Relaxed structures: ZnGeN2

In ZnGeN2, every Ge atom was replaced by Si or Sn. Each began in the structure of ZnGeN2, and the atoms and the lattice relaxed within its symmetry.

ZnGeN2 (R3m), relaxed in vdW-DF-cx (VASP):
{"group": "R3m", "cell": {"a": 3.191, "c": 15.804}, "sites": [["Ge", "3a", 0, 0, 0.0066], ["N", "3a", 0, 0, 0.1195], ["N", "3a", 0, 0, 0.6279], ["Zn", "3a", 0, 0, 0.496]]}

ZnSiN2 (R3m), relaxed in vdW-DF-cx (VASP):
{"group": "R3m", "cell": {"a": 3.064, "c": 15.545}, "sites": [["N", "3a", 0, 0, 0.1133], ["N", "3a", 0, 0, 0.6324], ["Si", "3a", 0, 0, 0.0068], ["Zn", "3a", 0, 0, 0.4975]]}

ZnSnN2 (R3m), relaxed in r2SCAN (our DFT code):
{"group": "R3m", "cell": {"a": 3.388, "c": 16.407}, "sites": [["N", "3a", 0, 0, 0.1277], ["N", "3a", 0, 0, 0.6229], ["Sn", "3a", 0, 0, 0.0049], ["Zn", "3a", 0, 0, 0.4945]]}

ZnSnN2 (R3m), relaxed in vdW-DF-cx (VASP):
{"group": "R3m", "cell": {"a": 3.392, "c": 16.428}, "sites": [["N", "3a", 0, 0, 0.378], ["N", "3a", 0, 0, 0.8716], ["Sn", "3a", 0, 0, 0.9949], ["Zn", "3a", 0, 0, 0.5056]]}

ZnSiN2 (R3m), held on the lattice of ZnGeN2, relaxed in r2SCAN (our DFT code):
{"group": "R3m", "cell": {"a": 3.179, "c": 15.807}, "sites": [["N", "3a", 0, 0, 0.1135], ["N", "3a", 0, 0, 0.6346], ["Si", "3a", 0, 0, 0.0079], ["Zn", "3a", 0, 0, 0.4941]]}

ZnSiN2 (R3m), held on the lattice of ZnGeN2, relaxed in vdW-DF-cx (VASP):
{"group": "R3m", "cell": {"a": 3.191, "c": 15.804}, "sites": [["N", "3a", 0, 0, 0.3661], ["N", "3a", 0, 0, 0.886], ["Si", "3a", 0, 0, 0.9924], ["Zn", "3a", 0, 0, 0.5056]]}
